Relaxed structures: TiNb3

The amount of Sc in TiNb3 was varied, by putting it in place of one Nb atom (next to 4 Nb and 4 Ti) in cells of 32, 16 and 8 atoms. In each cell the atoms and the lattice relaxed.

TiNb3 (P4/mmm), relaxed in r2SCAN (our DFT code):
{"group": "P4/mmm", "cell": {"a": 4.655, "c": 3.271}, "sites": [["Nb", "1c", 0.5, 0.5, 0], ["Nb", "2e", 0, 0.5, 0.5], ["Ti", "1a", 0, 0, 0]]}

TiNb3 (P4/mmm), relaxed in PBEsol (our DFT code):
{"group": "P4/mmm", "cell": {"a": 4.601, "c": 3.246}, "sites": [["Nb", "1c", 0.5, 0.5, 0], ["Nb", "2e", 0, 0.5, 0.5], ["Ti", "1a", 0, 0, 0]]}

TiNb3 (P4/mmm), relaxed in rSCAN (VASP):
{"group": "P4/mmm", "cell": {"a": 4.663, "c": 3.281}, "sites": [["Nb", "1c", 0.5, 0.5, 0], ["Nb", "2e", 0, 0.5, 0.5], ["Ti", "1a", 0, 0, 0]]}

TiNb3 (P4/mmm), relaxed in MS-B86bl (VASP):
{"group": "P4/mmm", "cell": {"a": 4.645, "c": 3.26}, "sites": [["Nb", "1c", 0.5, 0.5, 0], ["Nb", "2e", 0, 0.5, 0.5], ["Ti", "1a", 0, 0, 0]]}

TiNb3 (P4/mmm), relaxed in HSE06 (our DFT code):
{"group": "P4/mmm", "cell": {"a": 4.652, "c": 3.247}, "sites": [["Nb", "1c", 0.5, 0.5, 0], ["Nb", "2e", 0, 0.5, 0.5], ["Ti", "1a", 0, 0, 0]]}

Sc substituting for Nb (next to 4 Nb and 4 Ti) in TiNb3 (P4/mmm), 4.17% Sc, relaxed in r2SCAN (our DFT code):
{"group": "Immm", "cell": {"a": 9.286, "b": 9.36, "c": 13.158}, "sites": [["Nb", "2a", 0, 0, 0], ["Nb", "2c", 0, 0, 0.5], ["Nb", "2d", 0, 0.5, 0], ["Nb", "4i", 0, 0, 0.2501], ["Nb", "4j", 0, 0.5, 0.2475], ["Nb", "8k", 0.25, 0.25, 0.25], ["Nb", "8l", 0, 0.2436, 0.3735], ["Nb", "8l", 0, 0.2503, 0.1243], ["Nb", "8n", 0.2492, 0.2469, 0], ["Sc", "2b", 0, 0.5, 0.5], ["Ti", "8m", 0.2443, 0, 0.135], ["Ti", "8m", 0.2488, 0, 0.375]]}

Sc substituting for Nb (next to 4 Nb and 4 Ti) in TiNb3 (P4/mmm), 4.17% Sc, relaxed in PBEsol (our DFT code):
{"group": "Immm", "cell": {"a": 9.193, "b": 9.262, "c": 13.019}, "sites": [["Nb", "2a", 0, 0, 0], ["Nb", "2c", 0, 0, 0.5], ["Nb", "2d", 0, 0.5, 0], ["Nb", "4i", 0, 0, 0.2503], ["Nb", "4j", 0, 0.5, 0.2488], ["Nb", "8k", 0.25, 0.25, 0.25], ["Nb", "8l", 0, 0.2443, 0.3735], ["Nb", "8l", 0, 0.2506, 0.1244], ["Nb", "8n", 0.2497, 0.2472, 0], ["Sc", "2b", 0, 0.5, 0.5], ["Ti", "8m", 0.2442, 0, 0.1333], ["Ti", "8m", 0.2495, 0, 0.3754]]}

Sc substituting for Nb (next to 4 Nb and 4 Ti) in TiNb3 (P4/mmm), 4.17% Sc, relaxed in HSE06 (our DFT code):
{"group": "Immm", "cell": {"a": 9.29, "b": 9.298, "c": 13.169}, "sites": [["Nb", "2b", 0, 0.5, 0.5], ["Nb", "2c", 0, 0, 0.5], ["Nb", "2d", 0, 0.5, 0], ["Nb", "4i", 0, 0, 0.2706], ["Nb", "4j", 0, 0.5, 0.2512], ["Nb", "8k", 0.25, 0.25, 0.25], ["Nb", "8l", 0, 0.2551, 0.1292], ["Nb", "8l", 0, 0.2559, 0.3779], ["Nb", "8n", 0.2467, 0.2364, 0], ["Sc", "2a", 0, 0, 0], ["Ti", "8m", 0.2415, 0.5, 0.1192], ["Ti", "8m", 0.2473, 0, 0.1449]]}

Sc substituting for Nb (next to 4 Nb and 4 Ti) in TiNb3 (P4/mmm), 8.33% Sc, relaxed in r2SCAN (our DFT code):
{"group": "Fmmm", "cell": {"a": 9.268, "b": 9.493, "c": 13.117}, "sites": [["Nb", "4a", 0, 0, 0], ["Nb", "8e", 0.25, 0.25, 0], ["Nb", "8f", 0.25, 0.25, 0.25], ["Nb", "8i", 0, 0, 0.2539], ["Nb", "16m", 0, 0.241, 0.1258], ["Sc", "4b", 0, 0, 0.5], ["Ti", "16n", 0.2404, 0, 0.1328]]}

Sc substituting for Nb (next to 4 Nb and 4 Ti) in TiNb3 (P4/mmm), 8.33% Sc, relaxed in PBEsol (our DFT code):
{"group": "Fmmm", "cell": {"a": 9.193, "b": 9.344, "c": 12.999}, "sites": [["Nb", "4a", 0, 0, 0], ["Nb", "8e", 0.25, 0.25, 0], ["Nb", "8f", 0.25, 0.25, 0.25], ["Nb", "8i", 0, 0, 0.2536], ["Nb", "16m", 0, 0.242, 0.126], ["Sc", "4b", 0, 0, 0.5], ["Ti", "16n", 0.2414, 0, 0.1312]]}

Sc substituting for Nb (next to 4 Nb and 4 Ti) in TiNb3 (P4/mmm), 8.33% Sc, relaxed in HSE06 (our DFT code):
{"group": "Fmmm", "cell": {"a": 9.235, "b": 9.517, "c": 13.081}, "sites": [["Nb", "4a", 0, 0, 0], ["Nb", "8e", 0.25, 0.25, 0], ["Nb", "8f", 0.25, 0.25, 0.25], ["Nb", "8i", 0, 0, 0.2548], ["Nb", "16m", 0, 0.2389, 0.1251], ["Sc", "4b", 0, 0, 0.5], ["Ti", "16n", 0.2387, 0, 0.136]]}

Sc substituting for Nb (next to 4 Nb and 4 Ti) in TiNb3 (P4/mmm), 16.7% Sc, relaxed in r2SCAN (our DFT code):
8
Lattice="4.778 0 3.3055 0 4.6082 3.3055 0 -4.6082 3.3055" pbc="T T T"
Ti 0 0 0
Nb 0 -2.304 1.653
Nb 2.389 0 1.653
Sc 0 2.304 1.653
Nb 2.389 -2.304 3.305
Ti 0 0 3.305
Nb 2.389 2.304 3.305
Nb 2.389 0 4.958

Sc substituting for Nb (next to 4 Nb and 4 Ti) in TiNb3 (P4/mmm), 16.7% Sc, relaxed in PBEsol (our DFT code):
8
Lattice="4.6862 0 3.2748 0 4.5868 3.2748 0 -4.5868 3.2748" pbc="T T T"
Ti 0 0 0
Nb 0 -2.293 1.637
Nb 2.343 0 1.637
Sc 0 2.293 1.637
Nb 2.343 -2.293 3.275
Ti 0 0 3.275
Nb 2.343 2.293 3.275
Nb 2.343 0 4.912

Sc substituting for Nb (next to 4 Nb and 4 Ti) in TiNb3 (P4/mmm), 16.7% Sc, relaxed in rSCAN (VASP):
8
Lattice="4.7795 0 3.3145 0 4.618 3.3145 0 -4.618 3.3145" pbc="T T T"
Ti 0 0 0
Nb 0 -2.309 1.657
Nb 2.39 0 1.657
Sc 0 2.309 1.657
Nb 2.39 -2.309 3.315
Ti 0 0 3.315
Nb 2.39 2.309 3.315
Nb 2.39 0 4.972

Sc substituting for Nb (next to 4 Nb and 4 Ti) in TiNb3 (P4/mmm), 16.7% Sc, relaxed in MS-B86bl (VASP):
8
Lattice="4.758 0 3.3054 0 4.6089 3.3054 0 -4.6089 3.3054" pbc="T T T"
Ti 0 0 0
Nb 0 -2.304 1.653
Nb 2.379 0 1.653
Sc 0 2.304 1.653
Nb 2.379 -2.304 3.305
Ti 0 0 3.305
Nb 2.379 2.304 3.305
Nb 2.379 0 4.958

Sc substituting for Nb (next to 4 Nb and 4 Ti) in TiNb3 (P4/mmm), 16.7% Sc, relaxed in HSE06 (our DFT code):
8
Lattice="4.8094 0 3.2937 0 4.5662 3.2937 0 -4.5662 3.2937" pbc="T T T"
Ti 0 0 0
Nb 0 -2.283 1.647
Nb 2.405 0 1.647
Sc 0 2.283 1.647
Nb 2.405 -2.283 3.294
Ti 0 0 3.294
Nb 2.405 2.283 3.294
Nb 2.405 0 4.941
